Relaxed structures: InGaAsSb

One point defect at a time was put into InGaAsSb: Sb-on-Ga antisite; Sb interstitial. The perfect cell has 52 atoms. Its lattice was held, and the atoms relaxed.

A neutral Sb-on-Ga antisite in InGaAsSb (R3m), 52-atom cell, relaxed in LDA:
{"group": "R3", "cell": {"a": 15.367, "c": 21.127}, "sites": [["As", "3a", 0, 0, 0.3695], ["As", "9b", 0.0269, 0.5846, 0.0367], ["As", "9b", 0.0473, 0.1751, 0.7063], ["As", "9b", 0.1049, 0.3588, 0.0361], ["As", "9b", 0.189, 0.7259, 0.7034], ["Ga", "9b", 0.0177, 0.5909, 0.6709], ["Ga", "9b", 0.0474, 0.1778, 0.3362], ["Ga", "9b", 0.0952, 0.3499, 0.6715], ["Ga", "9b", 0.1782, 0.129, 0.6721], ["In", "3a", 0, 0, 0.4928], ["In", "9b", 0.0276, 0.5887, 0.1597], ["In", "9b", 0.0512, 0.1819, 0.8299], ["In", "9b", 0.1048, 0.3589, 0.1591], ["In", "9b", 0.1833, 0.1302, 0.159], ["Sb", "3a", 0, 0, 0.0152], ["Sb", "3a", 0, 0, 0.882], ["Sb", "9b", 0.0266, 0.5933, 0.5479], ["Sb", "9b", 0.0513, 0.1781, 0.2118], ["Sb", "9b", 0.0991, 0.3553, 0.5481], ["Sb", "9b", 0.1785, 0.1277, 0.5482]]}

A neutral Sb interstitial in InGaAsSb (R3m), 52-atom cell, relaxed in LDA:
53
Lattice="-8.5243 2.4608 -7.0423 6.3932 6.1519 -7.0423 2.1311 -8.6126 -7.0423" pbc="T T T"
Sb -0.012 0.023 -18.573
In -2.206 -1.101 -17.453
In 2.105 -1.221 -17.413
In -0.038 2.468 -17.406
As -2.133 -1.338 -14.858
As -1.959 6.276 -14.873
As -4.321 -4.923 -14.754
As 6.303 -1.268 -14.811
As 2.009 -1.132 -14.819
As -0.041 2.488 -14.808
Ga -0.036 -2.521 -14.168
Ga -4.282 -2.498 -14.12
Ga 4.087 -2.307 -14.111
Ga -2.045 1.049 -14.123
Ga 2.064 1.291 -14.124
Ga 0.038 4.963 -14.148
Sb -4.12 5.033 -11.551
Sb -2.134 -6.169 -11.51
Sb -4.294 -2.464 -11.511
Sb -0.03 -2.508 -11.549
Sb 4.167 -2.351 -11.505
Sb -2.094 1.122 -11.519
Sb 2.125 1.263 -11.497
Sb 6.432 1.365 -11.513
Sb 0.033 4.935 -11.529
In 2.098 -3.754 -10.423
In -2.165 -3.702 -10.371
In 0.051 -0.064 -10.365
In -4.28 -0.012 -10.371
In -2.065 3.595 -10.437
In 4.313 0.116 -10.332
In 2.159 3.721 -10.314
Ga 4.489 2.645 -8.79
As 2.053 -3.892 -7.82
As -2.169 -3.708 -7.77
As 4.293 -0.502 -7.794
As 0.01 -0.052 -7.771
As -4.237 -0.017 -7.775
As -2.3 3.659 -7.837
As 1.664 3.956 -7.753
Ga 2.082 -1.504 -7.183
Ga 2.088 -8.578 -7.1
Ga -0.081 -5.004 -7.087
Ga -2.115 -1.252 -7.099
Ga -4.355 2.429 -7.08
Ga -0.245 2.458 -7.113
Sb 2.987 1.712 -6.737
Sb 2.332 -1.03 -4.621
Sb -2.068 -1.244 -4.462
Sb 0.061 2.387 -4.504
In 0.27 -2.246 -3.409
In -2.114 1.236 -3.327
In 2.284 1.366 -3.241
